Orthorhombic Ga4AlB3Sb8 from first principles

Ga4AlB3Sb8 was derived from Ga4AlB3N8 (Pmm2; itself made from BN by substitution) by replacing N by Sb.

Structure relaxed by r2SCAN in the program VASP. Also run on that structure: the hybrid HSE06 (VASP). Relaxed separately: PBEsol (VASP).

Computing times, on virtual CPUs of a shared Intel Xeon server
Method | k-points | One run
r2SCAN (VASP) | 7×4×3 | 3.8 min on 6 CPUs
PBEsol (VASP) | 7×4×3 | 4.4 min on 2 CPUs
r2SCAN+D4 (VASP) | 7×4×3 | 11 min on 2 CPUs
TASK (VASP) | 7×4×3 | 37 min on 2 CPUs
r2SCAN0 (VASP) | 4×2×2 | 9.5 min on 16 CPUs
HSE06 (VASP) | 4×2×2 | 9.6 min on 16 CPUs
One run is the wall time to compute the 16-atom cell from scratch, at fixed geometry with those k-points, plus any analysis of its bands, orbitals and charges, which differs between methods.

Spin-orbit coupling is left out of the properties listed below, though the crystal holds Sb.

data_Ga4AlB3Sb8
_symmetry_space_group_name_H-M 'Pmm2'
_symmetry_Int_Tables_number 25
_cell_length_a 4.09
_cell_length_b 8.212
_cell_length_c 11.766
_cell_angle_alpha 90
_cell_angle_beta 90
_cell_angle_gamma 90
loop_
_atom_site_label
_atom_site_fract_x
_atom_site_fract_y
_atom_site_fract_z
B1 0 0.2398 0.5083
B2 0.5 0 0.7282
Sb1 0.5 0.246 0.1287
Sb2 0 0 0.3981
Sb3 0.5 0.2314 0.6147
Sb4 0 0 0.8384
Sb5 0 0.5 0.8733
Sb6 0 0.5 0.406
Al1 0.5 0.5 0.7393
Ga1 0 0.2362 0.992
Ga2 0.5 0 0.2645
Ga3 0.5 0.5 0.2649

Al has 4 Sb at 2.58 to 2.65 Å; Ga has 4 Sb at 2.58 to 2.65 Å; B has 4 Sb at 2.32 to 2.45 Å.

Method | Band gap (eV) | Formation energy (eV/atom) | Volume per atom (Å³)
r2SCAN | 0.00 | 0.112 | 24.70
HSE06 | 0.41 | n/a | n/a
PBEsol | 0.00 | 0.198 | 24.34

It has no band gap in r2SCAN. r2SCAN0 typically makes a semiconductor's gap 0.7 eV too wide. The hybrid r2SCAN0 in the program VASP disagrees on the band gap, giving 1.13 eV.

At 0 K, the machine-learned potential PET-OMat-S finds no imaginary vibration in a supercell of 32 atoms. In r2SCAN it is unstable against its elements.